Relaxed structures: CaS

A uniaxial stress strained CaS along [001]. Positive strain is tensile. The atoms and the rest of the lattice relaxed, so that the only stress is the imposed one.

CaS (Fm-3m), -1% uniaxial strain along [001], relaxed in PBE (VASP):
{"group": "I4/mmm", "cell": {"a": 4.049, "c": 5.659}, "sites": [["Ca", "2a", 0, 0, 0], ["S", "2b", 0, 0, 0.5]]}

CaS (Fm-3m), +1% uniaxial strain along [001], relaxed in PBE (VASP):
{"group": "I4/mmm", "cell": {"a": 4.036, "c": 5.774}, "sites": [["Ca", "2a", 0, 0, 0], ["S", "2b", 0, 0, 0.5]]}

CaS (Fm-3m), +2% uniaxial strain along [001], relaxed in PBE (VASP):
{"group": "I4/mmm", "cell": {"a": 4.03, "c": 5.831}, "sites": [["Ca", "2a", 0, 0, 0], ["S", "2b", 0, 0, 0.5]]}

CaS (Fm-3m), +2% uniaxial strain along [001], other dimensions held, relaxed in PBE (VASP):
{"group": "I4/mmm", "cell": {"a": 4.042, "c": 5.831}, "sites": [["Ca", "2a", 0, 0, 0], ["S", "2b", 0, 0, 0.5]]}
